Relaxed structures: TaFe

One point defect at a time was put into TaFe: Ta vacancy; Fe-on-Ta antisite. The perfect cell has 32 atoms. Its lattice was held, and the atoms relaxed.

A neutral Ta vacancy in TaFe (Pm-3m), 32-atom cell, spin-polarized, relaxed in r2SCAN:
{"group": "Fm-3m", "cell": {"a": 12.242}, "sites": [["Fe", "32f", 0.123, 0.123, 0.377], ["Fe", "32f", 0.1289, 0.1289, 0.1289], ["Ta", "4b", 0, 0, 0.5], ["Ta", "8c", 0.25, 0.25, 0.25], ["Ta", "24d", 0, 0.25, 0.25], ["Ta", "24e", 0, 0, 0.2411]]}

A neutral Ta vacancy in TaFe (Pm-3m), 32-atom cell, spin-polarized, relaxed in PBEsol:
{"group": "Fm-3m", "cell": {"a": 12.11}, "sites": [["Fe", "32f", 0.1227, 0.1227, 0.3773], ["Fe", "32f", 0.128, 0.128, 0.128], ["Ta", "4b", 0, 0, 0.5], ["Ta", "8c", 0.25, 0.25, 0.25], ["Ta", "24d", 0, 0.25, 0.25], ["Ta", "24e", 0, 0, 0.2409]]}

A neutral Fe-on-Ta antisite in TaFe (Pm-3m), 32-atom cell, spin-polarized, relaxed in r2SCAN:
{"group": "Fm-3m", "cell": {"a": 12.242}, "sites": [["Fe", "4a", 0, 0, 0], ["Fe", "32f", 0.1239, 0.1239, 0.1239], ["Fe", "32f", 0.1246, 0.1246, 0.3754], ["Ta", "4b", 0, 0, 0.5], ["Ta", "8c", 0.25, 0.25, 0.25], ["Ta", "24d", 0, 0.25, 0.25], ["Ta", "24e", 0, 0, 0.2461]]}

A neutral Fe-on-Ta antisite in TaFe (Pm-3m), 32-atom cell, spin-polarized, relaxed in PBEsol:
{"group": "Fm-3m", "cell": {"a": 12.11}, "sites": [["Fe", "4a", 0, 0, 0], ["Fe", "32f", 0.1238, 0.1238, 0.1238], ["Fe", "32f", 0.1245, 0.1245, 0.3755], ["Ta", "4b", 0, 0, 0.5], ["Ta", "8c", 0.25, 0.25, 0.25], ["Ta", "24d", 0, 0.25, 0.25], ["Ta", "24e", 0, 0, 0.2454]]}
